Relaxed structures: BP

A uniaxial stress strained BP along [001]. Positive strain is tensile. The atoms and the rest of the lattice relaxed, so that the only stress is the imposed one.

BP (F-43m), relaxed in r2SCANh (VASP):
{"group": "F-43m", "cell": {"a": 4.524}, "sites": [["B", "4a", 0, 0, 0], ["P", "4d", 0.25, 0.25, 0.75]]}

BP (F-43m), -1.2% uniaxial strain along [001], relaxed in r2SCAN (VASP):
{"group": "I-4m2", "cell": {"a": 3.211, "c": 4.478}, "sites": [["B", "2a", 0, 0, 0], ["P", "2c", 0, 0.5, 0.25]]}

BP (F-43m), -1.2% uniaxial strain along [001], relaxed in PBEsol (ABINIT):
{"group": "I-4m2", "cell": {"a": 3.207, "c": 4.471}, "sites": [["B", "2a", 0, 0, 0], ["P", "2c", 0, 0.5, 0.25]]}

BP (F-43m), -1.2% uniaxial strain along [001], relaxed in BLYP (Quantum ESPRESSO):
{"group": "I-4m2", "cell": {"a": 3.262, "c": 4.548}, "sites": [["B", "2a", 0, 0, 0], ["P", "2c", 0, 0.5, 0.25]]}

BP (F-43m), -1.2% uniaxial strain along [001], relaxed in r2SCANh (VASP):
{"group": "I-4m2", "cell": {"a": 3.206, "c": 4.469}, "sites": [["B", "2a", 0, 0, 0], ["P", "2c", 0, 0.5, 0.25]]}

BP (F-43m), -2.4% uniaxial strain along [001], relaxed in r2SCAN (VASP):
{"group": "I-4m2", "cell": {"a": 3.219, "c": 4.423}, "sites": [["B", "2a", 0, 0, 0], ["P", "2d", 0, 0.5, 0.75]]}

BP (F-43m), -2.4% uniaxial strain along [001], relaxed in PBEsol (ABINIT):
{"group": "I-4m2", "cell": {"a": 3.215, "c": 4.416}, "sites": [["B", "2a", 0, 0, 0], ["P", "2c", 0, 0.5, 0.25]]}

BP (F-43m), -2.4% uniaxial strain along [001], relaxed in BLYP (Quantum ESPRESSO):
{"group": "I-4m2", "cell": {"a": 3.268, "c": 4.493}, "sites": [["B", "2a", 0, 0, 0], ["P", "2d", 0, 0.5, 0.75]]}

BP (F-43m), -2.4% uniaxial strain along [001], relaxed in r2SCANh (VASP):
{"group": "I-4m2", "cell": {"a": 3.213, "c": 4.415}, "sites": [["B", "2a", 0, 0, 0], ["P", "2c", 0, 0.5, 0.25]]}

BP (F-43m), -3.6% uniaxial strain along [001], relaxed in r2SCAN (VASP):
{"group": "I-4m2", "cell": {"a": 3.227, "c": 4.369}, "sites": [["B", "2a", 0, 0, 0], ["P", "2c", 0, 0.5, 0.25]]}

BP (F-43m), -3.6% uniaxial strain along [001], relaxed in PBEsol (ABINIT):
{"group": "I-4m2", "cell": {"a": 3.224, "c": 4.362}, "sites": [["B", "2a", 0, 0, 0], ["P", "2d", 0, 0.5, 0.75]]}

BP (F-43m), -3.6% uniaxial strain along [001], relaxed in BLYP (Quantum ESPRESSO):
{"group": "I-4m2", "cell": {"a": 3.276, "c": 4.438}, "sites": [["B", "2a", 0, 0, 0], ["P", "2d", 0, 0.5, 0.75]]}

BP (F-43m), -3.6% uniaxial strain along [001], relaxed in r2SCANh (VASP):
{"group": "I-4m2", "cell": {"a": 3.221, "c": 4.361}, "sites": [["B", "2a", 0, 0, 0], ["P", "2d", 0, 0.5, 0.75]]}

BP (F-43m), -3.6% uniaxial strain along [001], other dimensions held, relaxed in r2SCAN (VASP):
{"group": "I-4m2", "cell": {"a": 3.205, "c": 4.369}, "sites": [["B", "2a", 0, 0, 0], ["P", "2c", 0, 0.5, 0.25]]}

BP (F-43m), -3.6% uniaxial strain along [001], other dimensions held, relaxed in PBEsol (ABINIT):
{"group": "I-4m2", "cell": {"a": 3.2, "c": 4.362}, "sites": [["B", "2a", 0, 0, 0], ["P", "2c", 0, 0.5, 0.25]]}

BP (F-43m), -3.6% uniaxial strain along [001], other dimensions held, relaxed in BLYP (Quantum ESPRESSO):
{"group": "I-4m2", "cell": {"a": 3.255, "c": 4.438}, "sites": [["B", "2a", 0, 0, 0], ["P", "2d", 0, 0.5, 0.75]]}

BP (F-43m), -3.6% uniaxial strain along [001], other dimensions held, relaxed in r2SCANh (VASP):
{"group": "I-4m2", "cell": {"a": 3.199, "c": 4.361}, "sites": [["B", "2a", 0, 0, 0], ["P", "2c", 0, 0.5, 0.25]]}
